Relaxed structures: AgIn2

In AgIn2, every In atom was replaced by Cu, Ru or Sn. Each began in the structure of AgIn2, and the atoms and the lattice relaxed within its symmetry.

AgIn2 (P63/mmc), relaxed in PBEsol (our DFT code):
{"group": "P6_3/mmc", "cell": {"a": 3.349, "c": 13.485}, "sites": [["Ag", "2b", 0, 0, 0.25], ["In", "4f", "1/3", "2/3", 0.092]]}

AgIn2 (P63/mmc), relaxed in PBEsol+D3(BJ) (Quantum ESPRESSO):
{"group": "P6_3/mmc", "cell": {"a": 3.269, "c": 13.39}, "sites": [["Ag", "2b", 0, 0, 0.25], ["In", "4f", "1/3", "2/3", 0.0912]]}

AgIn2 (P63/mmc), relaxed in vdW-DF3-opt2 (Quantum ESPRESSO):
{"group": "P6_3/mmc", "cell": {"a": 3.401, "c": 13.598}, "sites": [["Ag", "2b", 0, 0, 0.25], ["In", "4f", "1/3", "2/3", 0.0923]]}

AgIn2 (P63/mmc), relaxed in HSEsol (our DFT code):
{"group": "P6_3/mmc", "cell": {"a": 3.311, "c": 13.664}, "sites": [["Ag", "2b", 0, 0, 0.25], ["In", "4f", "1/3", "2/3", 0.0919]]}

AgIn2 (P63/mmc), relaxed in HSE06 (our DFT code):
{"group": "P6_3/mmc", "cell": {"a": 3.364, "c": 13.872}, "sites": [["Ag", "2b", 0, 0, 0.25], ["In", "4f", "1/3", "2/3", 0.0917]]}

AgIn2 (P63/mmc), relaxed in optB88-vdW (SIESTA):
{"group": "P6_3/mmc", "cell": {"a": 3.455, "c": 13.869}, "sites": [["Ag", "2b", 0, 0, 0.25], ["In", "4f", "1/3", "2/3", 0.092]]}

AgCu2 (P63/mmc), relaxed in PBEsol (our DFT code):
{"group": "P6_3/mmc", "cell": {"a": 2.678, "c": 12.853}, "sites": [["Ag", "2b", 0, 0, 0.25], ["Cu", "4f", "1/3", "2/3", 0.0761]]}

AgCu2 (P63/mmc), relaxed in PBEsol+D3(BJ) (Quantum ESPRESSO):
{"group": "P6_3/mmc", "cell": {"a": 2.643, "c": 12.608}, "sites": [["Ag", "2b", 0, 0, 0.25], ["Cu", "4f", "1/3", "2/3", 0.0763]]}

AgCu2 (P63/mmc), relaxed in vdW-DF3-opt2 (Quantum ESPRESSO):
{"group": "P6_3/mmc", "cell": {"a": 2.7, "c": 12.914}, "sites": [["Ag", "2b", 0, 0, 0.25], ["Cu", "4f", "1/3", "2/3", 0.0759]]}

AgCu2 (P63/mmc), relaxed in r2SCAN (our DFT code):
{"group": "P6_3/mmc", "cell": {"a": 2.696, "c": 12.948}, "sites": [["Ag", "2b", 0, 0, 0.25], ["Cu", "4f", "1/3", "2/3", 0.0756]]}

AgCu2 (P63/mmc), relaxed in HSEsol (our DFT code):
{"group": "P6_3/mmc", "cell": {"a": 2.712, "c": 12.727}, "sites": [["Ag", "2b", 0, 0, 0.25], ["Cu", "4f", "1/3", "2/3", 0.0758]]}

AgCu2 (P63/mmc), relaxed in HSE06 (our DFT code):
{"group": "P6_3/mmc", "cell": {"a": 2.751, "c": 12.935}, "sites": [["Ag", "2b", 0, 0, 0.25], ["Cu", "4f", "1/3", "2/3", 0.0756]]}

AgCu2 (P63/mmc), relaxed in optB88-vdW (SIESTA):
{"group": "P6_3/mmc", "cell": {"a": 2.733, "c": 13.083}, "sites": [["Ag", "2b", 0, 0, 0.25], ["Cu", "4f", "1/3", "2/3", 0.0755]]}

AgRu2 (P63/mmc), relaxed in PBEsol (our DFT code):
{"group": "P6_3/mmc", "cell": {"a": 2.716, "c": 13.654}, "sites": [["Ag", "2b", 0, 0, 0.25], ["Ru", "4f", "1/3", "2/3", 0.0725]]}

AgRu2 (P63/mmc), relaxed in r2SCAN (our DFT code):
{"group": "P6_3/mmc", "cell": {"a": 2.731, "c": 13.811}, "sites": [["Ag", "2b", 0, 0, 0.25], ["Ru", "4f", "1/3", "2/3", 0.0716]]}

AgRu2 (P63/mmc), relaxed in HSEsol (our DFT code):
{"group": "P6_3/mmc", "cell": {"a": 2.699, "c": 13.657}, "sites": [["Ag", "2b", 0, 0, 0.25], ["Ru", "4f", "1/3", "2/3", 0.0707]]}

AgRu2 (P63/mmc), relaxed in HSE06 (our DFT code):
{"group": "P6_3/mmc", "cell": {"a": 2.72, "c": 13.833}, "sites": [["Ag", "2b", 0, 0, 0.25], ["Ru", "4f", "1/3", "2/3", 0.0701]]}

AgRu2 (P63/mmc), relaxed in optB88-vdW (SIESTA):
{"group": "P6_3/mmc", "cell": {"a": 2.76, "c": 13.935}, "sites": [["Ag", "2b", 0, 0, 0.25], ["Ru", "4f", "1/3", "2/3", 0.0718]]}

AgSn2 (P63/mmc), unstable to distortion according to a learned potential, relaxed in PBEsol (our DFT code):
{"group": "P6_3/mmc", "cell": {"a": 3.264, "c": 15.027}, "sites": [["Ag", "2b", 0, 0, 0.25], ["Sn", "4f", "1/3", "2/3", 0.0958]]}

AgSn2 (P63/mmc), unstable to distortion according to a learned potential, relaxed in r2SCAN (our DFT code):
{"group": "P6_3/mmc", "cell": {"a": 3.279, "c": 15.392}, "sites": [["Ag", "2b", 0, 0, 0.25], ["Sn", "4f", "1/3", "2/3", 0.0957]]}

AgSn2 (P63/mmc), unstable to distortion according to a learned potential, relaxed in HSEsol (our DFT code):
{"group": "P6_3/mmc", "cell": {"a": 3.232, "c": 15.323}, "sites": [["Ag", "2b", 0, 0, 0.25], ["Sn", "4f", "1/3", "2/3", 0.0961]]}

AgSn2 (P63/mmc), unstable to distortion according to a learned potential, relaxed in HSE06 (our DFT code):
{"group": "P6_3/mmc", "cell": {"a": 3.27, "c": 15.55}, "sites": [["Ag", "2b", 0, 0, 0.25], ["Sn", "4f", "1/3", "2/3", 0.0955]]}

AgSn2 (P63/mmc), unstable to distortion according to a learned potential, relaxed in optB88-vdW (SIESTA):
{"group": "P6_3/mmc", "cell": {"a": 3.328, "c": 15.732}, "sites": [["Ag", "2b", 0, 0, 0.25], ["Sn", "4f", "1/3", "2/3", 0.0964]]}

AgSn2 (P63/mmc), held on the lattice of AgIn2, relaxed in PBEsol (our DFT code):
{"group": "P6_3/mmc", "cell": {"a": 3.349, "c": 13.486}, "sites": [["Ag", "2b", 0, 0, 0.25], ["Sn", "4f", "1/3", "2/3", 0.0927]]}

AgSn2 (P63/mmc), held on the lattice of AgIn2, relaxed in r2SCAN (our DFT code):
{"group": "P6_3/mmc", "cell": {"a": 3.39, "c": 13.584}, "sites": [["Ag", "2b", 0, 0, 0.25], ["Sn", "4f", "1/3", "2/3", 0.0913]]}

AgSn2 (P63/mmc), held on the lattice of AgIn2, relaxed in HSEsol (our DFT code):
{"group": "P6_3/mmc", "cell": {"a": 3.312, "c": 13.662}, "sites": [["Ag", "2b", 0, 0, 0.25], ["Sn", "4f", "1/3", "2/3", 0.0919]]}

AgSn2 (P63/mmc), held on the lattice of AgIn2, relaxed in HSE06 (our DFT code):
{"group": "P6_3/mmc", "cell": {"a": 3.364, "c": 13.876}, "sites": [["Ag", "2b", 0, 0, 0.25], ["Sn", "4f", "1/3", "2/3", 0.0915]]}

AgSn2 (P63/mmc), held on the lattice of AgIn2, relaxed in optB88-vdW (SIESTA):
{"group": "P6_3/mmc", "cell": {"a": 3.455, "c": 13.867}, "sites": [["Ag", "2b", 0, 0, 0.25], ["Sn", "4f", "1/3", "2/3", 0.0935]]}
